Computed properties of PbMnO4 (Cmmm)

The starting structure is that of MnO2 (P4_2/mnm), with 1/2 of the Mn replaced by Pb in one ordered arrangement.

PBE: plane-wave DFT (Quantum ESPRESSO), gave the structure
MACE-MPA-0: machine-learned potential, relaxed for itself

Computing times, on virtual CPUs of a shared server
Method | k-points | One run
PBE (Quantum ESPRESSO) | 5×5×8 | 2.6 min on 1 CPU
MACE-MPA-0 | n/a | under 1 s on 1 CPU
One run is the wall time to compute the 6-atom cell from scratch, at fixed geometry with those k-points, plus any analysis of its bands, orbitals and charges, which differs between methods.

PBE often misses the gap of magnetic compounds like this one. The formation energy's elemental references include antiferromagnetic fcc Mn. Bulk PbMnO4 was computed with parallel spins. At its relaxed geometry under PBE, the lower of two antiparallel starts ends within 15 meV per magnetic atom, so the true order is left open.

The crystal is orthorhombic (Cmmm). Its primitive cell in POSCAR format:
PbMnO4
1.0
-4.7763 0.0016 0
0.0876 -4.7755 0
0 0 3.1638
O Mn Pb
4 1 1
Direct
0.6713 0.3287 0
0.2164 0.2164 0.5
0.3287 0.6713 0
0.7836 0.7836 0.5
0.5 0.5 0.5
0 0 0

Mn has 6 O at 1.90 to 1.97 Å; Pb has 6 O at 2.14 to 2.24 Å.

At 0 K, PBE finds it unstable, with imaginary vibration at the zone centre (down to 54i cm⁻¹).

Property | PBE | MACE-MPA-0
Formation energy (eV/atom) | −1.154 | n/a
Spin moment per atom (μB) | 0.50 | n/a
Volume per atom (Å³) | 12.03 | 12.25
Bulk modulus (GPa) | n/a | 127
Highest TO phonon at Γ (cm⁻¹) | 643 | 609

It has no band gap in PBE. mBJ in the program VASP has no result, as it failed a test of convergence.